Computed properties of ZrPtSe4 (P2/c)

ZrPtSe4 was built from ZrPtS4 (P2/m; itself made from PtTe2 by substitution) by rearranging the Zr and Pt atoms into a pattern of space group P2/c, then replacing S by Se.

We optimised the atoms and lattice with plane-wave PBE+D3(BJ) in our DFT code, keeping the symmetry. We then ran the hybrid PBE0@PBE (GPAW) and r2SCAN (our DFT code) on the result.

Computing times, on virtual CPUs of a shared Intel Xeon (Granite Rapids) server
Method | k-points | One run
PBE+D3(BJ) (our DFT code) | 5×4×5 | 3.2 min on 1 CPU
r2SCAN (our DFT code) | 5×4×5 | 5 min on 1 CPU
PBE0@PBE (GPAW) | 3×3×3 | not given
One run is the wall time to compute the 12-atom cell from scratch, at fixed geometry with those k-points, plus any analysis of its bands, orbitals and charges, which differs between methods.

The PBE0@PBE k-mesh misses a band edge, which was reached by a step of 0.12 eV along the PBE+D3(BJ) bands. Spin-orbit coupling is left out of the properties listed below, though the crystal holds Pt.

The crystal is monoclinic (P2/c). Its primitive cell in POSCAR format:
ZrPtSe4
1.0
-5.9315 0 -0.0941
0 -7.1333 0
0.1355 0 6.3961
Se Zr Pt
8 2 2
Direct
0.723 0.749 0.8315
0.7733 0.2679 0.8397
0.2957 0.001 0.7034
0.2454 0.4821 0.6952
0.723 0.001 0.3315
0.7733 0.4821 0.3397
0.2957 0.749 0.2034
0.2454 0.2679 0.1952
0.0094 0.7724 0.5174
0.0094 0.9776 0.0174
0.0094 0.2296 0.5174
0.0094 0.5204 0.0174

Zr has 6 Se at 2.61 to 2.72 Å; Pt has 6 Se at 2.53 to 2.61 Å.

Property | Method and value
Band gap (eV) | PBE+D3(BJ) gives 0.33, PBE0@PBE gives 1.36, r2SCAN gives 0.53
Formation energy (eV/atom) | PBE+D3(BJ) gives −0.782
Volume per atom (Å³) | PBE+D3(BJ) gives 22.54
Harmonic-mean hole mass (m_e) | PBE+D3(BJ) gives 0.40

In PBE+D3(BJ) the gap is indirect; the valence edge is mainly Se p; the conduction edge is mainly Zr d, Se p and Pt d. The tight-binding model GFN1-xTB has no result, as it failed a test of convergence.